Relaxed structures: CeNi2P2

One point defect at a time was put into CeNi2P2: P vacancy; Ni-on-P antisite; Ce vacancy. The perfect cell has 25 atoms. Its lattice was held, and the atoms relaxed.

CeNi2P2 (I4/mmm), relaxed in r2SCAN:
{"group": "I4/mmm", "cell": {"a": 3.933, "c": 9.35}, "sites": [["Ce", "2a", 0, 0, 0], ["Ni", "4d", 0, 0.5, 0.25], ["P", "4e", 0, 0, 0.3734]]}

A neutral P vacancy in CeNi2P2 (I4/mmm), 25-atom cell, relaxed in r2SCAN:
{"group": "I4", "cell": {"a": 8.795, "c": 9.35}, "sites": [["Ce", "2a", 0, 0, 0.4012], ["Ce", "8c", 0.0977, 0.7065, 0.9012], ["Ni", "4b", 0, 0.5, 0.15], ["Ni", "8c", 0.1007, 0.2054, 0.6449], ["Ni", "8c", 0.1032, 0.2027, 0.157], ["P", "2a", 0, 0, 0.7683], ["P", "8c", 0.0975, 0.7003, 0.2721], ["P", "8c", 0.1033, 0.6974, 0.5261]]}

A neutral P vacancy in CeNi2P2 (I4/mmm), 25-atom cell, relaxed in PBEsol:
{"group": "I4", "cell": {"a": 8.687, "c": 9.357}, "sites": [["Ce", "2a", 0, 0, 0.4012], ["Ce", "8c", 0.0983, 0.7058, 0.9009], ["Ni", "4b", 0, 0.5, 0.1502], ["Ni", "8c", 0.0996, 0.2045, 0.6457], ["Ni", "8c", 0.101, 0.1986, 0.1545], ["P", "2a", 0, 0, 0.7709], ["P", "8c", 0.0978, 0.7001, 0.2743], ["P", "8c", 0.1042, 0.6972, 0.5251]]}

A neutral Ni-on-P antisite in CeNi2P2 (I4/mmm), 25-atom cell, relaxed in r2SCAN:
{"group": "I4", "cell": {"a": 8.795, "c": 9.35}, "sites": [["Ce", "2a", 0, 0, 0.3965], ["Ce", "8c", 0.0978, 0.7046, 0.9029], ["Ni", "2a", 0, 0, 0.0032], ["Ni", "4b", 0, 0.5, 0.1508], ["Ni", "8c", 0.0994, 0.2006, 0.6467], ["Ni", "8c", 0.1023, 0.2052, 0.1573], ["P", "2a", 0, 0, 0.7717], ["P", "8c", 0.1001, 0.6995, 0.2732], ["P", "8c", 0.1014, 0.6987, 0.5267]]}

A neutral Ni-on-P antisite in CeNi2P2 (I4/mmm), 25-atom cell, relaxed in PBEsol:
{"group": "I4", "cell": {"a": 8.687, "c": 9.357}, "sites": [["Ce", "2a", 0, 0, 0.3984], ["Ce", "8c", 0.0983, 0.7041, 0.9023], ["Ni", "2a", 0, 0, 0.0005], ["Ni", "4b", 0, 0.5, 0.1511], ["Ni", "8c", 0.0995, 0.2017, 0.6468], ["Ni", "8c", 0.1015, 0.2028, 0.1568], ["P", "2a", 0, 0, 0.7703], ["P", "8c", 0.0999, 0.6993, 0.2757], ["P", "8c", 0.1021, 0.6982, 0.5255]]}

A neutral Ce vacancy in CeNi2P2 (I4/mmm), 25-atom cell, relaxed in r2SCAN:
{"group": "I4/m", "cell": {"a": 8.795, "c": 9.35}, "sites": [["Ce", "8h", 0.103, 0.6982, 0.5], ["Ni", "4d", 0, 0.5, 0.25], ["Ni", "16i", 0.0982, 0.1999, 0.2493], ["P", "4e", 0, 0, 0.3743], ["P", "16i", 0.1004, 0.7021, 0.1256]]}

A neutral Ce vacancy in CeNi2P2 (I4/mmm), 25-atom cell, relaxed in PBEsol:
{"group": "I4/m", "cell": {"a": 8.687, "c": 9.357}, "sites": [["Ce", "8h", 0.1022, 0.6988, 0.5], ["Ni", "4d", 0, 0.5, 0.25], ["Ni", "16i", 0.0994, 0.2005, 0.2488], ["P", "4e", 0, 0, 0.3751], ["P", "16i", 0.0999, 0.7021, 0.1242]]}
